TiNb3W3Al (R3)

TiNb3W3Al was built from TiNb3Mo3Al (R3; itself made from Mo3Al by substitution) by replacing Mo by W.

We optimised the atoms and lattice with plane-wave r2SCAN in our DFT code, keeping the symmetry. For comparison we relaxed it with the hybrid HSE06 (our DFT code) and PBEsol (our DFT code).

Computing times, on virtual CPUs of a shared AMD EPYC server
Method | k-points | One run
r2SCAN (our DFT code) | 8×8×8 | 1.8 min on 1 CPU
PBEsol (our DFT code) | 8×8×8 | 56 s on 1 CPU
r2SCAN+rVV10 (VASP) | 8×8×8 | not given
TM (VASP) | 8×8×8 | not given
HSE06 (our DFT code) | 7×7×7 | 1.8 min on 6 CPUs
HISS (our DFT code) | 7×7×7 | 94 s on 6 CPUs
One run is the wall time to compute the 8-atom cell from scratch, at fixed geometry with those k-points, plus any analysis of its bands, orbitals and charges, which differs between methods.

HSE06 tends to make a metal's bands too wide and its moments too large, so a GGA is often nearer to measurement. The density of states is a broadened average over interpolated bands, and can be 20% or more from the value at the Fermi level itself. A review of the runs doubts the density of states from HSE06 (our DFT code) and HISS (our DFT code), as the k-mesh, or the interpolation on it, may be too coarse. A review of the runs doubts the density of states from HSE06 (our DFT code) and HISS (our DFT code), as the average over energy may be far from the value at the Fermi level itself, and can even change the other way.

The crystal is trigonal (R3). Its primitive cell in extended XYZ format, in Å:
8
Lattice="3.6094 2.0839 2.9455 -3.6094 2.0839 2.9455 0 -4.1678 2.9455" pbc="T T T"
Al 0 0 4.404
Ti 0 0 0.001
Nb -2.699 -0.508 3.689
Nb 1.79 -2.083 3.689
Nb 0.909 2.592 3.689
W -0.892 -1.558 2.207
W 1.795 0.007 2.207
W -0.903 1.551 2.207

Formation energy (eV/atom): r2SCAN gives −0.074, HSE06 gives −0.076, PBEsol gives −0.065
Volume per atom (Å³): r2SCAN gives 16.62, HSE06 gives 16.48, PBEsol gives 16.30
Bulk modulus (GPa): r2SCAN gives 211, HSE06 gives 219, PBEsol gives 215
Density of states at E_F (states/eV per atom): r2SCAN gives 0.55, HSE06 gives 0.39, PBEsol gives 0.64
Shear modulus (GPa): r2SCAN gives 107, HSE06 gives 117, PBEsol gives 105
Debye temperature from elasticity (K): r2SCAN gives 400, HSE06 gives 418, PBEsol gives 395

It has no band gap in r2SCAN, and the states at the Fermi level are mainly Nb d and W d. It has none in HSE06 or HISS either.

At 0 K, PBEsol finds no imaginary vibration at the zone centre.